Crystal record: In8PAs3Sb4 (R3m)

In8PAs3Sb4 was modelled from Al8PAs3Sb4 (R3m; itself made from AlAs by substitution) by replacing Al by In.

How was it computed?
Structure relaxed by r2SCAN in our DFT code. Relaxed separately: PBEsol (our DFT code).

Computing times, on virtual CPUs of a shared AMD EPYC server
Method | k-points | One run
r2SCAN (our DFT code) | 7×7×7 | 4 min on 2 CPUs
PBEsol (our DFT code) | 7×7×7 | 2.5 min on 2 CPUs
MS0 (VASP) | 7×7×7 | not given
HSE06 (our DFT code) | 4×4×4 | 91 s on 8 CPUs
HISS+SOC (our DFT code) | 4×4×4 | 5 min on 16 CPUs
One run is the wall time to compute the 16-atom cell from scratch, at fixed geometry with those k-points, plus any analysis of its bands, orbitals and charges, which differs between methods.

The formation energy's elemental references include orthorhombic P. For the thermal conductivity, force constants were fitted to randomly displaced supercells, with k-meshes of their own, for the phonons' Boltzmann equation with three-phonon, four-phonon and isotope scattering. The crystal is perfect, ordered and at its 0 K volume, and conduction and scattering by electrons are left out. With r2SCAN or PBEsol, half of about 90 measured crystals came within a fifth and nine in ten within a factor of 2, not counting the softest and most anharmonic, for which no value is given. Where a gap was too narrow for Born charges, long-range dipole forces are left out, which in tests changed a value by up to about 10%. A random alloy can conduct several times less than an ordered one, and tens of times less if its masses differ widely. A learned potential lacks long-range dipole forces, and is typically 10 to 25% from DFT.

Where are the atoms?
The crystal is trigonal (R3m). Its primitive cell in extended XYZ format, in Å:
16
Lattice="-2.2305 3.8633 0 2.2305 3.8633 0 -2.2305 -1.2878 -29.1806" pbc="T T T"
In 0 2.576 -28.973
In -2.23 1.288 -25.085
In -2.23 3.863 -21.621
In 0 2.576 -18.161
In -2.23 1.288 -14.872
In -2.23 3.863 -11.417
In 0 2.576 -7.547
In 0 5.151 -3.669
P -2.23 1.288 -17.44
As -2.23 3.863 -24.276
As 0 2.576 -20.814
As -2.23 3.863 -14.056
Sb -2.23 1.288 -27.926
Sb 0 2.576 -10.364
Sb 0 5.151 -6.491
Sb -2.23 3.863 -2.617

What does the calculation predict?
Formation energy (eV/atom): r2SCAN gives −0.280, PBEsol gives −0.104
Volume per atom (Å³): r2SCAN gives 31.43, PBEsol gives 30.97
Mean lattice thermal conductivity at 300 K (W/(m K)): r2SCAN gives 8.9, PBEsol gives 6.8
Bulk modulus (GPa): PBEsol gives 49

It has no band gap in r2SCAN.

What is known of its stability?
At 0 K, r2SCAN finds no imaginary vibration at the zone centre.